Relaxed structures: H2PbFe2As2O10

In H2PbFe2As2O10, every Fe atom was replaced by Co or Ru. Each began in the structure of H2PbFe2As2O10, and the atoms and the lattice relaxed within its symmetry.

H2PbFe2As2O10 (C2/m), spin-polarized, relaxed in LDA (SIESTA) (doubtful):
{"group": "C2/m", "cell": {"a": 9.225, "b": 5.966, "c": 7.59, "beta": 118.08}, "sites": [["As", "4i", 0.0834, 0.5, 0.7855], ["Fe", "4f", 0.25, 0.25, 0.5], ["H", "4i", 0.2369, 0, 0.751], ["O", "4i", 0.1913, 0, 0.5973], ["O", "4i", 0.2018, 0.5, 0.6624], ["O", "4i", 0.2193, 0.5, 0.0317], ["O", "8j", 0.0377, 0.2598, 0.2809], ["Pb", "2a", 0, 0, 0]]}

H2PbCo2As2O10 (C2/m), relaxed in LDA (SIESTA):
{"group": "C2/m", "cell": {"a": 8.893, "b": 5.847, "c": 7.41, "beta": 113.89}, "sites": [["As", "4i", 0.07, 0.5, 0.7652], ["Co", "4f", 0.25, 0.25, 0.5], ["H", "4i", 0.2413, 0, 0.7559], ["O", "4i", 0.1818, 0, 0.6065], ["O", "4i", 0.1907, 0.5, 0.6204], ["O", "4i", 0.2068, 0.5, 0.003], ["O", "8j", 0.0459, 0.2529, 0.2874], ["Pb", "2a", 0, 0, 0]]}
